Relaxed structures: KRb3Se2Br6Cl6

In KRb3Se2Br6Cl6, one Se atom in 4 (site 2 of 2) was replaced by Sb or Pt. All runs used one cell of 36 atoms, in which the atoms and the lattice relaxed.

KRb3Se2Br6Cl6 (R3m), relaxed in PBE+D3(BJ) (VASP):
{"group": "R3m", "cell": {"a": 7.293, "c": 35.332}, "sites": [["Br", "9b", 0.0026, 0.5013, 0.6271], ["Br", "9b", 0.1671, 0.3343, 0.206], ["Cl", "9b", 0.0164, 0.5082, 0.1245], ["Cl", "9b", 0.1758, 0.3516, 0.7094], ["K", "3a", 0, 0, 0.1207], ["Rb", "3a", 0, 0, 0.3785], ["Rb", "3a", 0, 0, 0.6304], ["Rb", "3a", 0, 0, 0.8693], ["Se", "3a", 0, 0, 0.0025], ["Se", "3a", 0, 0, 0.4977]]}

Sb substituting for Se (site 2 of 2) in KRb3Se2Br6Cl6 (R3m), 1 in 4, spin-polarized, relaxed in PBE+D3(BJ) (VASP):
36
Lattice="7.3245 0 0 -3.6622 6.3432 0 3.6622 -2.1144 23.6483" pbc="T T T"
Se 7.324 0 0.127
Cl 1.727 0.997 1.551
Cl 5.598 0.997 1.551
Rb 0 4.229 1.622
Cl 3.662 4.349 1.551
K 7.324 0 4.295
Cl 3.662 -0.113 4.427
Cl 1.734 3.228 4.427
Cl 5.591 3.228 4.427
Se 0 4.229 5.833
Rb 3.662 2.114 7.171
Br 0 2.125 7.301
Br -1.822 5.281 7.301
Br 1.822 5.281 7.301
Br 1.848 1.067 10.392
Br 5.476 1.067 10.392
Br 3.662 4.209 10.392
Rb 0 4.229 10.506
Se 3.662 2.114 11.874
Cl 3.662 0.126 13.301
Cl 1.941 3.108 13.301
Cl 5.384 3.108 13.301
Rb 7.324 0 13.363
K 3.662 2.114 16.059
Cl 5.532 -1.035 16.183
Cl 9.117 -1.035 16.183
Cl 7.324 2.07 16.183
Sb 7.324 0 17.641
Rb 0 4.229 19.087
Br 1.903 1.099 19.173
Br 5.421 1.099 19.173
Br 3.662 4.146 19.173
Br 3.662 -0.026 22.288
Br 1.809 3.185 22.288
Br 5.516 3.185 22.288
Rb 7.324 0 22.42

Pt substituting for Se (site 2 of 2) in KRb3Se2Br6Cl6 (R3m), 1 in 4, relaxed in PBE+D3(BJ) (VASP):
36
Lattice="7.2718 0 0 -3.6359 6.2976 0 3.6359 -2.0992 23.4736" pbc="T T T"
Se 7.272 0 0.058
Cl 1.721 0.993 1.482
Cl 5.551 0.993 1.482
Cl 3.636 4.311 1.482
Rb 0 4.198 1.571
K 7.272 0 4.243
Cl 3.636 -0.098 4.377
Cl 1.733 3.198 4.377
Cl 5.538 3.198 4.377
Se 0 4.198 5.785
Rb 3.636 2.099 7.148
Br 0 2.102 7.257
Br -1.816 5.247 7.257
Br 1.816 5.247 7.257
Br 1.83 1.056 10.362
Br 5.442 1.056 10.362
Br 3.636 4.185 10.362
Rb 0 4.198 10.483
Se 3.636 2.099 11.852
Cl 3.636 0.108 13.274
Cl 1.911 3.095 13.274
Cl 5.361 3.095 13.274
Rb 7.272 0 13.361
K 3.636 2.099 16.032
Cl 5.594 -0.969 16.171
Cl 8.949 -0.969 16.171
Cl 7.272 1.937 16.171
Pt 7.272 0 17.52
Rb 0 4.198 18.85
Br 1.756 1.014 18.944
Br 5.516 1.014 18.944
Br 3.636 4.27 18.944
Br 3.636 -0.008 22.047
Br 1.811 3.153 22.047
Br 5.461 3.153 22.047
Rb 7.272 0 22.145
